Crystal record: HfTaNb2N4 (P-6m2)

This crystal was built from HfTaNb2N4 (P-6m2; itself made from NbN by substitution) by rearranging the Nb and Hf atoms into a pattern of space group P-6m2.

We optimised the atoms and lattice with plane-wave PBE, keeping the symmetry. For comparison we relaxed it with the machine-learned potential PET-OMat-S and r2SCAN.

Computing times, on virtual CPUs of a shared Intel Xeon (Granite Rapids) server
Method | k-points | One run
PBE | 11×11×2 | 2.7 min on 1 CPU
r2SCAN | 11×11×2 | 91 s on 1 CPU
PET-OMat-S | n/a | under 1 s on 1 CPU
One run is the wall time to compute the 16-atom cell from scratch, at fixed geometry with those k-points, plus any analysis of its bands, orbitals and charges, which differs between methods.

The density of states is a broadened average over interpolated bands, and can be 20% or more from the value at the Fermi level itself.

data_HfTaNb2N4
_symmetry_space_group_name_H-M 'P-6m2'
_symmetry_Int_Tables_number 187
_cell_length_a 3.015
_cell_length_b 3.015
_cell_length_c 22.296
_cell_angle_alpha 90
_cell_angle_beta 90
_cell_angle_gamma 120
loop_
_atom_site_label
_atom_site_fract_x
_atom_site_fract_y
_atom_site_fract_z
N1 0.6667 0.3333 0.1866
N2 0.6667 0.3333 0.3096
N3 0.6667 0.3333 0.0619
N4 0.6667 0.3333 0.4394
Nb1 0.3333 0.6667 0.1248
Hf1 0.3333 0.6667 0.3741
Nb2 0 0 0.2492
Ta1 0 0 0
Ta2 0 0 0.5

Property | Method and value
Formation energy (eV/atom) | PBE gives −1.208, PET-OMat-S gives −1.254, r2SCAN gives −1.411
Volume per atom (Å³) | PBE gives 10.97, PET-OMat-S gives 11.04, r2SCAN gives 10.85
Bulk modulus (GPa) | PET-OMat-S gives 315
Density of states within 0.4 eV of E_F (states/eV per atom) | PBE gives 0.28, r2SCAN gives 0.25

It has no band gap in PBE, and the states at the Fermi level are mainly Nb d and Hf d.

At 0 K, PET-OMat-S finds no imaginary vibration in a supercell of 64 atoms. In PBE another ordering, of space group P3m1, lies 3 meV/atom lower.